Relaxed structures: CuSnO2

One point defect at a time was put into CuSnO2: Sn vacancy (site 2 of 3); Sn vacancy (site 3 of 3). The perfect cell has 24 atoms. Its lattice was held, and the atoms relaxed.

CuSnO2 (Pm), relaxed in LDA (VASP):
{"group": "Pm", "cell": {"a": 4.467, "b": 3.244, "c": 10.442, "beta": 96.46}, "sites": [["Cu", "1a", 0.6947, 0, 0.1361], ["Cu", "1b", 0.5092, 0.5, 0.7005], ["Cu", "1b", 0.8182, 0.5, 0.3678], ["O", "1a", 0.2351, 0, 0.6435], ["O", "1a", 0.5505, 0, 0.3011], ["O", "1a", 0.9467, 0, 0.9955], ["O", "1b", 0.2433, 0.5, 0.8506], ["O", "1b", 0.5716, 0.5, 0.5095], ["O", "1b", 0.9657, 0.5, 0.2035], ["Sn", "1a", 0.2711, 0, 0.4462], ["Sn", "1a", 0.9452, 0, 0.7849], ["Sn", "1b", 0.2488, 0.5, 0.0607]]}

A neutral Sn vacancy (site 2 of 3) in CuSnO2 (Pm), 24-atom cell, relaxed in LDA (VASP):
23
Lattice="4.4655 3.244 -0.1019 4.4655 -3.244 -0.1019 -3.5276 0 -10.2984" pbc="T T T"
O 1.302 0.147 -10.319
O -3.163 -0.147 -10.217
O -0.278 1.622 -8.746
O -0.256 -1.622 -8.605
Sn 5.478 0.03 -8.344
Sn 1.012 -0.03 -8.242
Cu 2.935 -1.622 -7.248
Cu 3.008 1.622 -7.237
O 4.138 -0.117 -6.63
O -0.327 0.117 -6.528
O 2.528 1.622 -5.386
O 2.3 -1.622 -5.305
Sn 3.628 -0.05 -4.59
Sn -0.838 0.05 -4.488
Cu 1.264 1.622 -4.05
Cu 1.125 -1.622 -3.787
O 4.124 -1.622 -3.299
O 6.63 -0.113 -3.222
O 2.164 0.113 -3.121
O 4.841 1.622 -2.199
Cu 5.929 -0.002 -1.505
Cu 1.464 0.002 -1.403
Sn 3.465 1.622 -0.636

A neutral Sn vacancy (site 3 of 3) in CuSnO2 (Pm), 24-atom cell, relaxed in LDA (VASP):
23
Lattice="4.4655 3.244 -0.1019 4.4655 -3.244 -0.1019 -3.5276 0 -10.2984" pbc="T T T"
O -3.235 0 -10.292
O -0.413 -1.775 -8.858
O -0.413 1.775 -8.858
Sn 5.379 0 -8.303
Cu 3.117 -1.787 -7.304
Cu 3.117 1.787 -7.304
O 3.886 0 -6.812
O -0.277 0 -6.49
O 2.366 -1.657 -5.359
O 2.366 1.657 -5.359
Sn 3.598 0 -4.764
Sn -0.821 0 -4.564
Cu 1.12 -1.639 -3.852
Cu 1.12 1.639 -3.852
O 6.739 0 -3.263
O 2.239 0 -3.211
O 4.753 -1.668 -2.257
O 4.753 1.668 -2.257
Cu 5.943 0 -1.59
Cu 1.475 0 -1.492
Sn 3.466 -1.579 -0.58
Sn 3.466 1.579 -0.58
O 4.737 0 -0.158
